Li4HgN2 (R-3m)

This crystal was derived from Li4ZnN2 (R-3m) by replacing Zn by Hg.

We optimised the atoms and lattice with plane-wave r2SCAN in VASP, keeping the symmetry. We then ran the hybrid HSE06 (Quantum ESPRESSO) on the result.

Computing times, on virtual CPUs of a shared AMD EPYC server
Method | k-points | One run
r2SCAN (VASP) | 8×8×8 | not given
TM (VASP) | 8×8×8 | not given
r2SCAN+D3(BJ) (GPAW) | 8×8×8 | 7.9 min on 8 CPUs
HSE06 (Quantum ESPRESSO) | 4×4×4 | not given
r2SCAN50 (VASP) | 4×4×4 | not given
One run is the wall time to compute the 7-atom cell from scratch, at fixed geometry with those k-points, plus any analysis of its bands, orbitals and charges, which differs between methods.

Spin-orbit coupling is left out of the properties listed below, though the crystal holds Hg. For the thermal conductivity, force constants were fitted to randomly displaced supercells, with k-meshes of their own, for the phonons' Boltzmann equation with three-phonon, four-phonon and isotope scattering. The crystal is perfect, ordered and at its 0 K volume, and conduction and scattering by electrons are left out. With r2SCAN or PBEsol, half of about 90 measured crystals came within a fifth and nine in ten within a factor of 2, not counting the softest and most anharmonic, for which no value is given. Heat that tunnels between modes is added, by Wigner's formula. Where no program gave Born charges under r2SCAN, PBEsol's were used, which in eleven tests changed a value by up to 4%. A learned potential lacks long-range dipole forces, and is typically 10 to 25% from DFT.

Property | r2SCAN | HSE06
Band gap (eV) | 0.67 | 1.16
Formation energy (eV/atom) | −0.377 | n/a
Volume per atom (Å³) | 10.97 | n/a
Mean lattice thermal conductivity at 300 K (W/(m K)) | 5.41 | n/a

In r2SCAN the gap is indirect; the valence edge is mainly N p; the conduction edge is mainly Hg p and N p. r2SCAN50 typically makes a semiconductor's gap 2.2 eV too wide. The hybrid r2SCAN50 in the program VASP disagrees on the band gap, giving 3.67 eV. Local-orbital WC in the program PySCF disagrees on the band gap, giving 0.32 eV.

At 0 K, PBEsol in the program VASP finds no imaginary vibration at the zone centre.

data_Li4HgN2
_symmetry_space_group_name_H-M 'R-3m'
_symmetry_Int_Tables_number 166
_cell_length_a 3.594
_cell_length_b 3.594
_cell_length_c 20.584
_cell_angle_alpha 90
_cell_angle_beta 90
_cell_angle_gamma 120
loop_
_atom_site_label
_atom_site_fract_x
_atom_site_fract_y
_atom_site_fract_z
Li1 0 0 0.1989
Li2 0 0 0.4231
N1 0 0 0.1017
Hg1 0 0 0